Relaxed structures: BaPb3

Films of BaPb3 with (0001) faces were cut to different thicknesses. Each has the bulk's composition, and bare surfaces. The in-plane lattice was held at the bulk's, and all atoms relaxed.

BaPb3 (R-3m), relaxed in LDA (GPAW):
{"group": "R-3m", "cell": {"a": 7.191, "c": 25.157}, "sites": [["Ba", "3a", 0, 0, 0], ["Ba", "6c", 0, 0, 0.2167], ["Pb", "9e", 0, 0.5, 0], ["Pb", "18h", 0.0402, 0.5201, 0.2233]]}

The (0001) surface of BaPb3 (R-3m), 5.7 Å film, relaxed in LDA (GPAW):
8
Lattice="7.1918 0 0 -3.5959 6.2283 0 0 0 15.8829" pbc="T T F"
Ba 3.596 2.076 6.168
Pb 0 2.142 6.733
Pb -1.741 5.157 6.733
Pb 1.741 5.157 6.733
Pb -1.741 3.147 9.15
Pb 1.741 3.147 9.15
Pb 0 6.162 9.15
Ba 0 0 9.715

The (0001) surface of BaPb3 (R-3m), 14.2 Å film, relaxed in LDA (GPAW):
20
Lattice="7.1918 0 0 -3.5959 6.2283 0 0 0 24.3758" pbc="T T F"
Ba 3.596 2.076 6.679
Pb 0 2.32 6.719
Pb -1.587 5.068 6.719
Pb 1.587 5.068 6.719
Ba 0 0 9.401
Pb -1.63 3.211 9.409
Pb 1.63 3.211 9.409
Pb 0 6.035 9.409
Pb 0 2.076 12.188
Ba 3.596 2.076 12.188
Pb -1.798 5.19 12.188
Pb 1.798 5.19 12.188
Pb 1.63 0.941 14.967
Pb 5.561 0.941 14.967
Ba 0 4.152 14.975
Pb 3.596 4.346 14.967
Pb 0 1.832 17.657
Ba 3.596 2.076 17.697
Pb -2.009 5.312 17.657
Pb 2.009 5.312 17.657

The (0001) surface of BaPb3 (R-3m), 22.6 Å film, relaxed in LDA (GPAW):
32
Lattice="7.1918 0 0 -3.5959 6.2283 0 0 0 32.8687" pbc="T T F"
Ba 3.596 2.076 6.703
Pb 0 2.309 6.765
Pb -1.596 5.074 6.765
Pb 1.596 5.074 6.765
Pb -1.624 3.215 9.422
Pb 1.624 3.215 9.422
Pb 0 6.027 9.422
Ba 0 0 9.502
Ba 3.596 2.076 12.215
Pb 0 2.168 12.298
Pb -1.719 5.144 12.298
Pb 1.719 5.144 12.298
Pb 1.582 0.913 14.99
Pb 5.61 0.913 14.99
Pb 3.596 4.402 14.99
Ba 0 4.152 15.214
Ba 3.596 2.076 17.655
Pb 0 1.827 17.879
Pb -2.014 5.315 17.879
Pb 2.014 5.315 17.879
Pb 1.877 1.084 20.571
Pb 5.315 1.084 20.571
Pb 3.596 4.061 20.571
Ba 0 4.152 20.654
Ba 0 0 23.366
Pb 3.596 0.201 23.447
Pb 1.972 3.014 23.447
Pb 5.22 3.014 23.447
Pb 2 1.155 26.104
Pb 5.192 1.155 26.104
Pb 3.596 3.919 26.104
Ba 0 4.152 26.166
